Computed properties of Be8HfNb3 (Fmmm)

This crystal was derived from Be2Hf (P6/mmm) by replacing 75% of the Hf by Zr in an ordered pattern, then replacing Zr by Nb.

We optimised the atoms and lattice with plane-wave r2SCAN in our DFT code, keeping the symmetry. We then ran the hybrid HSE06 (our DFT code) on the result. For comparison we relaxed it with PBEsol+SOC (our DFT code) and the machine-learned potential PET-MAD-S 1.6.

Computing times, on virtual CPUs of a shared AMD EPYC server
Method | k-points | One run
r2SCAN (our DFT code) | 7×7×7 | 53 s on 1 CPU
r2SCAN (VASP) | 7×7×7 | not given
PBEsol+SOC (our DFT code) | 7×7×7 | 81 s on 1 CPU
r2SCAN-L (VASP) | 7×7×7 | not given
r2SCAN+SOC (our DFT code) | 7×7×7 | 56 s on 2 CPUs
HSE06 (our DFT code) | 7×7×7 | 50 s on 6 CPUs
HISS (our DFT code) | 7×7×7 | 47 s on 6 CPUs
PET-MAD-S 1.6 | n/a | under 1 s on 1 CPU
One run is the wall time to compute the 12-atom cell from scratch, at fixed geometry with those k-points, plus any analysis of its bands, orbitals and charges, which differs between methods.

HSE06 tends to make a metal's bands too wide and its moments too large, so a GGA is often nearer to measurement. The density of states is a broadened average over interpolated bands, and can be 20% or more from the value at the Fermi level itself.

Property | Method and value
Formation energy (eV/atom) | r2SCAN gives −0.209, PBEsol+SOC gives −0.172, PET-MAD-S 1.6 gives −0.222
Volume per atom (Å³) | r2SCAN gives 11.94, PBEsol+SOC gives 11.73, PET-MAD-S 1.6 gives 11.86
Bulk modulus (GPa) | PET-MAD-S 1.6 gives 140
Density of states within 0.4 eV of E_F (states/eV per atom) | r2SCAN gives 0.37, HSE06 gives 0.30, PBEsol+SOC gives 0.42

It has no band gap in r2SCAN. It has none in HSE06 or HISS either.

At 0 K, PET-MAD-S 1.6 finds it unstable, with imaginary vibration at the zone centre (down to 59i cm⁻¹).

data_Be8HfNb3
_symmetry_space_group_name_H-M 'Fmmm'
_symmetry_Int_Tables_number 69
_cell_length_a 6.123
_cell_length_b 7.359
_cell_length_c 12.722
_cell_angle_alpha 90
_cell_angle_beta 90
_cell_angle_gamma 90
loop_
_atom_site_label
_atom_site_fract_x
_atom_site_fract_y
_atom_site_fract_z
Be1 0.25 0.25 0.0848
Be2 0.2396 0 0.1679
Nb1 0 0 0
Nb2 0 0.25 0.25
Hf1 0 0 0.5